Relaxed structures: Cu2CdSiS4

In Cu2CdSiS4, one Cd atom in 4 was replaced by Au, Hg or Bi. All runs used one cell of 32 atoms, in which the atoms and the lattice relaxed.

Au substituting for Cd in Cu2CdSiS4 (Pmn21), 1 in 4, relaxed in r2SCAN:
32
Lattice="0 6.4058 6.2336 0 -6.4251 6.2537 7.5813 -0.0097 6.2437" pbc="T T T"
Cu 1.883 1.148 3.143
Cd 0 -2.222 3.165
S 2.107 -1.011 3.964
S 0 1.916 4.153
Cu 1.886 -1.133 6.237
Cu 5.699 -1.138 6.229
Si 0 -4.353 6.296
Si 0 2.041 6.279
Cd 3.791 2.209 6.254
S 0 -2.282 6.833
S 0 4.113 6.863
S 1.693 -5.399 7.101
S 1.699 1.015 7.099
S 5.888 1.016 7.091
S 3.789 -1.876 7.27
Au 0 -2.293 9.245
Si 3.757 -2.047 9.416
Cu 1.908 1.056 9.392
Cu 5.698 1.139 9.387
Si 3.825 4.368 9.406
S 3.802 -4.133 9.967
S 3.78 2.283 9.957
S 2.035 -1.083 10.205
S 5.475 -1.02 10.207
S 5.546 5.332 10.195
S 0 1.852 10.388
Cu 1.882 -1.148 12.473
Cu 5.696 -1.143 12.481
Cd 3.79 2.199 12.497
S 5.882 1.006 13.343
S 3.792 -1.886 13.514
Cu 5.673 1.047 15.636

Au substituting for Cd in Cu2CdSiS4 (Pmn21), 1 in 4, relaxed in PBEsol:
32
Lattice="0 6.357 6.185 0 -6.3772 6.2059 7.5074 -0.0101 6.1954" pbc="T T T"
Cd 0 -2.216 3.133
Cu 1.867 1.129 3.117
S 2.07 -0.993 3.941
S 0 1.905 4.092
Cu 1.864 -1.121 6.187
Cu 5.643 -1.122 6.183
Si 0 2.027 6.229
Cd 3.756 2.199 6.201
Si 0 -4.312 6.254
S 0 -2.241 6.806
S 0 4.105 6.807
S 5.814 0.995 7.046
S 1.694 -5.372 7.056
S 1.7 0.993 7.051
S 3.752 -1.856 7.192
Au 0 -2.27 9.205
Si 3.718 -2.038 9.342
Cu 1.889 1.047 9.316
Cu 5.64 1.119 9.312
Si 3.789 4.329 9.332
S 3.764 -4.129 9.892
S 3.744 2.238 9.882
S 1.99 -1.068 10.131
S 5.438 -1.003 10.136
S 5.518 5.3 10.121
S 0 1.831 10.29
Cu 1.864 -1.132 12.379
Cu 5.644 -1.132 12.382
Cd 3.752 2.189 12.397
S 5.808 0.983 13.247
S 3.756 -1.866 13.387
Cu 5.618 1.037 15.512

Hg substituting for Cd in Cu2CdSiS4 (Pmn21), 1 in 4, relaxed in r2SCAN:
32
Lattice="0 6.4415 6.2452 0 -6.4447 6.2485 7.609 -0.0016 6.2468" pbc="T T T"
Cd 0 -2.241 3.141
Cu 1.912 1.125 3.127
S 2.102 -1.03 3.961
S 0 1.86 4.155
Cu 1.894 -1.126 6.24
Si 0 -4.393 6.284
Cu 5.716 -1.129 6.253
Si 0 2.054 6.292
Cd 3.803 2.233 6.267
S 0 -2.306 6.809
S 0 4.129 6.846
S 1.703 -5.414 7.093
S 1.704 1.025 7.093
S 5.906 1.029 7.091
S 3.8 -1.881 7.275
Hg 0 -2.236 9.352
Si 3.801 -2.059 9.413
Cu 1.923 1.124 9.375
Cu 5.697 1.124 9.374
Si 3.808 4.384 9.412
S 3.799 -4.131 9.973
S 3.81 2.312 9.971
S 2.108 -1.021 10.225
S 5.507 -1.032 10.208
S 5.501 5.422 10.223
S 0 1.869 10.392
Cu 1.893 -1.131 12.5
Cu 5.715 -1.128 12.487
Cd 3.806 2.231 12.513
S 5.905 1.024 13.34
S 3.809 -1.882 13.522
Cu 5.686 1.123 15.622

Hg substituting for Cd in Cu2CdSiS4 (Pmn21), 1 in 4, relaxed in PBEsol:
32
Lattice="0 6.3921 6.1963 0 -6.3949 6.1992 7.5437 -0.0014 6.1977" pbc="T T T"
Cd 0 -2.23 3.115
Cu 1.898 1.113 3.101
S 2.07 -1.01 3.938
S 0 1.838 4.102
Si 0 -4.352 6.237
Cu 1.878 -1.114 6.191
Cu 5.668 -1.118 6.205
Si 0 2.044 6.245
Cd 3.771 2.223 6.215
S 0 -2.261 6.761
S 0 4.124 6.796
S 1.704 -5.384 7.045
S 1.705 1.006 7.045
S 5.84 1.009 7.043
S 3.767 -1.858 7.197
Hg 0 -2.232 9.281
Si 3.767 -2.048 9.341
Cu 1.906 1.114 9.301
Cu 5.646 1.112 9.299
Si 3.777 4.346 9.34
S 3.766 -4.127 9.898
S 3.777 2.267 9.896
S 5.474 -1.011 10.135
S 2.072 -1.002 10.152
S 5.472 5.392 10.15
S 0 1.849 10.29
Cu 1.876 -1.119 12.403
Cu 5.666 -1.115 12.388
Cd 3.773 2.222 12.413
S 5.839 1.004 13.243
S 3.776 -1.86 13.395
Cu 5.637 1.113 15.499

Bi substituting for Cd in Cu2CdSiS4 (Pmn21), 1 in 4, spin-polarized, relaxed in r2SCAN:
32
Lattice="0 6.4349 6.2953 0 -6.4078 6.2674 7.7315 0.0136 6.2814" pbc="T T T"
Cd 0 -2.309 3.155
Cu 1.909 1.169 3.17
S 2.077 -1.038 3.951
S 0 1.843 4.224
Si 0 -4.435 6.255
Cu 1.969 -1.097 6.266
Si 0 2.013 6.312
Cd 3.868 2.218 6.316
Cu 5.812 -1.145 6.368
S 0 -2.303 6.536
S 0 4.102 6.9
S 1.717 -5.371 7.137
S 1.74 1.035 7.149
S 6.015 1.05 7.151
S 3.85 -1.872 7.346
Bi 0 -1.716 9.128
Cu 1.99 1.136 9.427
Si 3.926 -2.039 9.494
Cu 5.823 1.182 9.451
Si 3.806 4.382 9.508
S 3.856 -4.114 10.033
S 3.876 2.307 10.047
S 5.654 -1.025 10.232
S 2.336 -0.952 10.402
S 0 1.752 10.418
S 5.395 5.469 10.416
Cu 5.762 -1.083 12.547
Cu 1.919 -1.132 12.649
Cd 3.863 2.232 12.598
S 5.991 1.048 13.43
S 3.881 -1.859 13.628
Cu 5.741 1.15 15.709

Bi substituting for Cd in Cu2CdSiS4 (Pmn21), 1 in 4, spin-polarized, relaxed in PBEsol:
32
Lattice="0 6.3843 6.2578 0 -6.3407 6.2129 7.6563 0.0218 6.2353" pbc="T T T"
Cd 0 -2.294 3.154
Cu 1.881 1.168 3.152
S 2.045 -0.998 3.935
S 0 1.917 4.161
Si 0 -4.396 6.196
Cu 1.952 -1.081 6.229
Cu 5.763 -1.122 6.329
Si 0 2.013 6.273
Cd 3.833 2.214 6.267
S 0 -2.256 6.429
S 0 4.097 6.884
S 1.718 -5.326 7.093
S 1.74 1.018 7.102
S 5.938 1.036 7.115
S 3.817 -1.84 7.273
Bi 0 -1.679 9.017
Si 3.889 -2.013 9.427
Cu 1.969 1.116 9.356
Cu 5.775 1.19 9.388
Si 3.767 4.349 9.45
S 3.823 -4.096 9.954
S 3.833 2.267 9.977
S 5.611 -0.976 10.17
S 2.291 -0.933 10.341
S 0 1.722 10.317
S 5.365 5.43 10.364
Cu 5.704 -1.06 12.464
Cd 3.824 2.236 12.502
Cu 1.894 -1.1 12.564
S 5.916 1.04 13.338
S 3.839 -1.818 13.508
Cu 5.687 1.138 15.592
